Relaxed structures: Ta2NbSi6

A uniaxial stress strained Ta2NbSi6 along [010]. Positive strain is tensile. Indices refer to the conventional cell of the ordered crystal (C222). On the hexagonal axes of the simpler crystal in which Nb and Ta aren't told apart, [010] is of the type <10-10>. The atoms and the rest of the lattice relaxed, so that the only stress is the imposed one.

Ta2NbSi6 (C222), -1.2% uniaxial strain along [010], relaxed in PBEsol (GPAW):
{"group": "C222", "cell": {"a": 4.779, "b": 8.164, "c": 6.576}, "sites": [["Nb", "2b", 0, 0.5, 0], ["Si", "4g", 0, 0.1597, 0], ["Si", "8l", 0.2393, 0.0797, 0.3325], ["Ta", "4k", 0.25, 0.25, 0.6662]]}

Ta2NbSi6 (C222), +1.2% uniaxial strain along [010], relaxed in PBEsol (GPAW):
{"group": "C222", "cell": {"a": 4.758, "b": 8.363, "c": 6.554}, "sites": [["Nb", "2b", 0, 0.5, 0], ["Si", "4g", 0, 0.1593, 0], ["Si", "8l", 0.2397, 0.0788, 0.333], ["Ta", "4k", 0.25, 0.25, 0.6649]]}

Ta2NbSi6 (C222), +2.4% uniaxial strain along [010], relaxed in PBEsol (GPAW):
{"group": "C222", "cell": {"a": 4.748, "b": 8.462, "c": 6.544}, "sites": [["Nb", "2b", 0, 0.5, 0], ["Si", "4g", 0, 0.159, 0], ["Si", "8l", 0.2399, 0.0785, 0.3332], ["Ta", "4k", 0.25, 0.25, 0.6643]]}

Ta2NbSi6 (C222), +2.4% uniaxial strain along [010], other dimensions held, relaxed in PBEsol (GPAW):
{"group": "C222", "cell": {"a": 4.769, "b": 8.462, "c": 6.565}, "sites": [["Nb", "2b", 0, 0.5, 0], ["Si", "4g", 0, 0.1591, 0], ["Si", "8l", 0.2398, 0.0786, 0.3331], ["Ta", "4k", 0.25, 0.25, 0.6645]]}
